Computed properties of PdPt5 (P-6m2)

This crystal was built from PdNi5 (P-6m2; itself made from Ni by substitution) by replacing Ni by Pt.

The geometry is from PBE (VASP, 450 eV cutoff) under symmetry constraints. Values from the machine-learned potential SevenNet-l3i5 follow a separate relaxation.

Computing times, on virtual CPUs of a shared server
Method | k-points | One run
PBE (VASP) | 16×16×3 | 1.9 min on 1 CPU
r2SCAN (VASP) | 16×16×3 | 8.7 min on 2 CPUs
SevenNet-l3i5 | n/a | under 1 s on 1 CPU
One run is the wall time to compute the 6-atom cell from scratch, at fixed geometry with those k-points, plus any analysis of its bands, orbitals and charges, which differs between methods.

A machine-learned potential finds that this structure, once disturbed, distorts and gains at least 37 meV per atom. The density of states is a broadened average over interpolated bands, and can be 20% or more from the value at the Fermi level itself.

Hexagonal, P-6m2 (No. 187), with a = 2.760 Å, c = 14.232 Å
Pt 1c (1/3, 2/3, 0), 2i (2/3, 1/3, 0.1674), 2h (1/3, 2/3, 0.3350)
Pd 1f (2/3, 1/3, 1/2)

At 0 K, SevenNet-l3i5 finds no imaginary vibration in a supercell of 24 atoms. In PBE it is unstable against its elements.

Property | PBE | SevenNet-l3i5
Formation energy (eV/atom) | 0.042 | 0.014
Volume per atom (Å³) | 15.65 | 15.73
Bulk modulus (GPa) | n/a | 215
Density of states at E_F (states/eV per atom) | 1.92 | n/a

It has no band gap in PBE, and the states at the Fermi level are mainly Pt d.